Relaxed structures: CoNi3Pd4

One point defect at a time was put into CoNi3Pd4: Ni-on-Co antisite; Pd-on-Co antisite. The perfect cell has 32 atoms. Its lattice was held, and the atoms relaxed.

A neutral Ni-on-Co antisite in CoNi3Pd4 (R-3m), 32-atom cell, spin-polarized, relaxed in PBEsol (Quantum ESPRESSO):
{"group": "R-3m", "cell": {"a": 10.62, "c": 12.543}, "sites": [["Co", "9d", 0, 0.5, 0.5], ["Ni", "3b", 0, 0, 0.5], ["Ni", "18g", 0, 0.2515, 0.5], ["Ni", "18h", 0.0831, 0.1663, 0.1667], ["Pd", "3a", 0, 0, 0], ["Pd", "9e", 0, 0.5, 0], ["Pd", "18f", 0, 0.2498, 0], ["Pd", "18h", 0.0834, 0.1669, 0.6666]]}

A neutral Pd-on-Co antisite in CoNi3Pd4 (R-3m), 32-atom cell, spin-polarized, relaxed in PBEsol (Quantum ESPRESSO):
{"group": "R-3m", "cell": {"a": 10.62, "c": 12.543}, "sites": [["Co", "9d", 0, 0.5, 0.5], ["Ni", "18g", 0, 0.254, 0.5], ["Ni", "18h", 0.0837, 0.1674, 0.1656], ["Pd", "3a", 0, 0, 0], ["Pd", "3b", 0, 0, 0.5], ["Pd", "9e", 0, 0.5, 0], ["Pd", "18f", 0, 0.2495, 0], ["Pd", "18h", 0.0843, 0.1686, 0.6709]]}
